Relaxed structures: LiMn2O3

Biaxial strain was applied to LiMn2O3 in the (100) plane. Positive strain is tensile. Indices refer to the conventional cell of the ordered crystal (C2/c). On the cubic axes of the simpler crystal in which Li and Mn aren't told apart, (100) is of the type {311}. The atoms and the rest of the lattice relaxed, so that the only stress is the imposed one.

LiMn2O3 (C2/c), spin-polarized, not the ground state, relaxed in r2SCAN+rVV10:
{"group": "C2/c", "cell": {"a": 5.345, "b": 8.807, "c": 9.838, "beta": 96.73}, "sites": [["Li", "4e", 0, 0.2515, 0.25], ["Li", "4e", 0, 0.421, 0.75], ["Mn", "4c", 0.25, 0.25, 0], ["Mn", "4e", 0, 0.0826, 0.75], ["Mn", "8f", 0.2448, 0.4147, 0.5016], ["O", "8f", 0.1334, 0.079, 0.121], ["O", "8f", 0.134, 0.2474, 0.621], ["O", "8f", 0.1451, 0.4177, 0.1228]]}

LiMn2O3 (C2/c), +1% biaxial strain in the (100) plane, spin-polarized, not the ground state, relaxed in PBEsol:
{"group": "C2/c", "cell": {"a": 5.293, "b": 8.612, "c": 9.886, "beta": 95.71}, "sites": [["Li", "4e", 0, 0.2515, 0.25], ["Li", "4e", 0, 0.4192, 0.75], ["Mn", "4c", 0.25, 0.25, 0], ["Mn", "4e", 0, 0.0829, 0.75], ["Mn", "8f", 0.2475, 0.4152, 0.5014], ["O", "8f", 0.1477, 0.0814, 0.1197], ["O", "8f", 0.1489, 0.2489, 0.6206], ["O", "8f", 0.1623, 0.4179, 0.1249]]}

LiMn2O3 (C2/c), +2% biaxial strain in the (100) plane, spin-polarized, not the ground state, relaxed in PBEsol:
{"group": "C2/c", "cell": {"a": 5.252, "b": 8.697, "c": 9.984, "beta": 96.04}, "sites": [["Li", "4e", 0, 0.251, 0.25], ["Li", "4e", 0, 0.4189, 0.75], ["Mn", "4c", 0.25, 0.25, 0], ["Mn", "4e", 0, 0.0827, 0.75], ["Mn", "8f", 0.2476, 0.4151, 0.5015], ["O", "8f", 0.149, 0.0807, 0.1191], ["O", "8f", 0.15, 0.2482, 0.6198], ["O", "8f", 0.1642, 0.418, 0.1243]]}

LiMn2O3 (C2/c), +3% biaxial strain in the (100) plane, spin-polarized, not the ground state, relaxed in PBEsol:
{"group": "C2/c", "cell": {"a": 5.22, "b": 8.782, "c": 10.083, "beta": 96.77}, "sites": [["Li", "4e", 0, 0.2509, 0.25], ["Li", "4e", 0, 0.4191, 0.75], ["Mn", "4c", 0.25, 0.25, 0], ["Mn", "4e", 0, 0.0817, 0.75], ["Mn", "8f", 0.2476, 0.415, 0.5017], ["O", "8f", 0.1473, 0.079, 0.1192], ["O", "8f", 0.1483, 0.2469, 0.6191], ["O", "8f", 0.1643, 0.4191, 0.1243]]}

LiMn2O3 (C2/c), +3% biaxial strain in the (100) plane, spin-polarized, not the ground state, relaxed in r2SCAN+rVV10:
{"group": "C2/c", "cell": {"a": 5.128, "b": 9.062, "c": 10.155, "beta": 102.01}, "sites": [["Li", "4e", 0, 0.2513, 0.75], ["Li", "4e", 0, 0.4073, 0.25], ["Mn", "4d", 0.25, 0.25, 0.5], ["Mn", "4e", 0, 0.0709, 0.25], ["Mn", "8f", 0.2457, 0.4145, 0.9979], ["O", "8f", 0.1098, 0.0912, 0.6223], ["O", "8f", 0.1222, 0.432, 0.6179], ["O", "8f", 0.1225, 0.2308, 0.1234]]}

LiMn2O3 (C2/c), +3% biaxial strain in the (100) plane, other dimensions held, spin-polarized, not the ground state, relaxed in PBEsol:
{"group": "C2/c", "cell": {"a": 5.345, "b": 8.782, "c": 10.082, "beta": 95.58}, "sites": [["Li", "4e", 0, 0.2524, 0.25], ["Li", "4e", 0, 0.421, 0.75], ["Mn", "4c", 0.25, 0.25, 0], ["Mn", "4e", 0, 0.0826, 0.75], ["Mn", "8f", 0.25, 0.4152, 0.5028], ["O", "8f", 0.1462, 0.0788, 0.1184], ["O", "8f", 0.1476, 0.2472, 0.6181], ["O", "8f", 0.1674, 0.4185, 0.1244]]}
